Tetragonal NaCuC2 from first principles

The starting structure is a calculated one from the Materials Cloud three-dimensional crystals database, as copied in the data set Massive Atomic Diversity.

Structure relaxed by HSE06 in our DFT code. Relaxed separately: r2SCAN (our DFT code) and the machine-learned potential MACE-MPA-0.

Computing times, on virtual CPUs of a shared AMD EPYC server
Method | k-points | One run
HSE06 (our DFT code) | 8×8×6 | 37 s on 2 CPUs
HSE06 (VASP) | 4×4×3 | not given
r2SCAN (our DFT code) | 8×8×6 | 14 s on 1 CPU
r2SCAN+rVV10 (VASP) | 8×8×6 | not given
HLE17 (VASP) | 8×8×6 | not given
HISS (our DFT code) | 4×4×3 | 22 s on 1 CPU
MACE-MPA-0 | n/a | under 1 s on 1 CPU
One run is the wall time to compute the 4-atom cell from scratch, at fixed geometry with those k-points, plus any analysis of its bands, orbitals and charges, which differs between methods. Semilocal runs correct the energies, forces and stresses of HSE06 (VASP) and HISS (our DFT code) for a coarse k-mesh, and a single run's time leaves them out.

The formation energy's elemental references include diamond-cubic C.

{"space_group": "P4/mmm (No. 123)", "abc_angstrom": [3.781, 3.781, 4.956], "angles": [90, 90, 90], "sites": [["C", "2h", 0.5, 0.5, 0.125], ["Na", "1a", 0, 0, 0], ["Cu", "1d", 0.5, 0.5, 0.5]]}

At 0 K, PBEsol in our DFT code finds no imaginary vibration at the zone centre. In HSE06 it is unstable against its elements.

Property | HSE06 | r2SCAN | MACE-MPA-0
Band gap (eV) | 2.13 | 1.06 | n/a
Formation energy (eV/atom) | 0.286 | 0.227 | 0.265
Volume per atom (Å³) | 17.71 | 17.05 | 17.74
Bulk modulus (GPa) | n/a | n/a | 42
Harmonic-mean electron mass (m_e) | n/a | 0.337 | n/a
Harmonic-mean hole mass (m_e) | n/a | 1.61 | n/a

In HSE06 the gap is indirect; the valence edge is mainly Cu d and Cu s. HLE17 in the program VASP disagrees on the harmonic-mean electron mass, giving 0.494 m_e. PBEsol in our DFT code disagrees on the formation energy, giving 0.416 eV/atom.

The measured lattice constant a is 3.7661 Å (Cremer et al., 2002), while HSE06 gives 3.781 Å. The measured lattice constant c is 4.9595 Å (Cremer et al., 2002), while HSE06 gives 4.956 Å.